Relaxed structures: SbRhF6

In SbRhF6, every Rh atom was replaced by Co, Ru or In. Each began in the structure of SbRhF6, and the atoms and the lattice relaxed within its symmetry.

SbRhF6 (R-3), relaxed in r2SCAN (our DFT code) (doubtful):
{"group": "R-3", "cell": {"a": 5.248, "c": 14.685}, "sites": [["F", "18f", 0.0128, 0.3126, 0.5796], ["Rh", "3b", 0, 0, 0.5], ["Sb", "3a", 0, 0, 0]]}

SbRhF6 (R-3), relaxed in PBEsol (our DFT code):
{"group": "R-3", "cell": {"a": 5.376, "c": 14.462}, "sites": [["F", "18f", 0.0206, 0.3826, 0.2465], ["Rh", "3b", 0, 0, 0.5], ["Sb", "3a", 0, 0, 0]]}

SbRhF6 (R-3), relaxed in LDA (VASP):
{"group": "R-3", "cell": {"a": 5.018, "c": 14.61}, "sites": [["F", "18f", 0.0093, 0.6907, 0.4203], ["Rh", "3b", 0, 0, 0.5], ["Sb", "3a", 0, 0, 0]]}

SbRhF6 (R-3), relaxed in SCAN+rVV10 (VASP):
{"group": "R-3", "cell": {"a": 5.086, "c": 14.712}, "sites": [["F", "18f", 0.006, 0.6886, 0.4203], ["Rh", "3b", 0, 0, 0.5], ["Sb", "3a", 0, 0, 0]]}

SbRhF6 (R-3), relaxed in r2SCAN0+SOC (our DFT code):
{"group": "R-3", "cell": {"a": 5.33, "c": 14.549}, "sites": [["F", "18f", 0.0205, 0.638, 0.2459], ["Rh", "3b", 0, 0, 0.5], ["Sb", "3a", 0, 0, 0]]}

SbRhF6 (R-3), relaxed in HSE06 (our DFT code) (doubtful: it relaxed to a cell whose proportions differ from the given one's by over 8%):
{"group": "R-3", "cell": {"a": 5.629, "c": 14.385}, "sites": [["F", "18f", 0.0179, 0.4212, 0.2462], ["Rh", "3b", 0, 0, 0.5], ["Sb", "3a", 0, 0, 0]]}

SbCoF6 (R-3), spin-polarized, unstable to distortion according to a learned potential, relaxed in PBEsol (our DFT code):
{"group": "R-3", "cell": {"a": 5.522, "c": 14.0}, "sites": [["Co", "3b", 0, 0, 0.5], ["F", "18f", 0.0135, 0.5873, 0.2467], ["Sb", "3a", 0, 0, 0]]}

SbRuF6 (R-3), spin-polarized, relaxed in PBEsol (our DFT code):
{"group": "R-3", "cell": {"a": 5.354, "c": 14.58}, "sites": [["F", "18f", 0.0217, 0.3115, 0.5799], ["Ru", "3b", 0, 0, 0.5], ["Sb", "3a", 0, 0, 0]]}

SbRuF6 (R-3), spin-polarized, relaxed in HSE06 (our DFT code) (doubtful: it relaxed to a cell whose proportions differ from the given one's by over 8%):
{"group": "R-3", "cell": {"a": 5.665, "c": 14.385}, "sites": [["F", "18f", 0.0176, 0.4165, 0.2464], ["Ru", "3b", 0, 0, 0.5], ["Sb", "3a", 0, 0, 0]]}

SbInF6 (R-3), relaxed in LDA (VASP):
{"group": "R-3", "cell": {"a": 5.168, "c": 15.242}, "sites": [["F", "18f", 0.0046, 0.6808, 0.5811], ["In", "3b", 0, 0, 0.5], ["Sb", "3a", 0, 0, 0]]}

SbInF6 (R-3), relaxed in SCAN+rVV10 (VASP):
{"group": "R-3", "cell": {"a": 5.197, "c": 15.395}, "sites": [["F", "18f", 0.0055, 0.3239, 0.5809], ["In", "3b", 0, 0, 0.5], ["Sb", "3a", 0, 0, 0]]}

SbInF6 (R-3), relaxed in r2SCAN0+SOC (our DFT code):
{"group": "R-3", "cell": {"a": 5.674, "c": 14.862}, "sites": [["F", "18f", 0.01, 0.4074, 0.2476], ["In", "3b", 0, 0, 0.5], ["Sb", "3a", 0, 0, 0]]}

SbInF6 (R-3), relaxed in HSE06 (our DFT code) (doubtful: it relaxed to a cell whose proportions differ from the given one's by over 8%):
{"group": "R-3", "cell": {"a": 5.991, "c": 14.805}, "sites": [["F", "18f", 0.0086, 0.5443, 0.2479], ["In", "3b", 0, 0, 0.5], ["Sb", "3a", 0, 0, 0]]}

SbInF6 (R-3), held on the lattice of SbRhF6, relaxed in r2SCAN (our DFT code):
{"group": "R-3", "cell": {"a": 5.248, "c": 14.685}, "sites": [["F", "18f", 0.0048, 0.6799, 0.4185], ["In", "3b", 0, 0, 0.5], ["Sb", "3a", 0, 0, 0]]}

SbInF6 (R-3), held on the lattice of SbRhF6, relaxed in PBEsol (our DFT code):
{"group": "R-3", "cell": {"a": 5.379, "c": 14.459}, "sites": [["F", "18f", 0.0071, 0.6859, 0.5818], ["In", "3b", 0, 0, 0.5], ["Sb", "3a", 0, 0, 0]]}

SbInF6 (R-3), held on the lattice of SbRhF6, relaxed in HSE06 (our DFT code) (doubtful: it relaxed to a cell whose proportions differ from the given one's by over 8%):
{"group": "R-3", "cell": {"a": 5.62, "c": 14.376}, "sites": [["F", "18f", 0.0117, 0.3836, 0.2484], ["In", "3b", 0, 0, 0.5], ["Sb", "3a", 0, 0, 0]]}
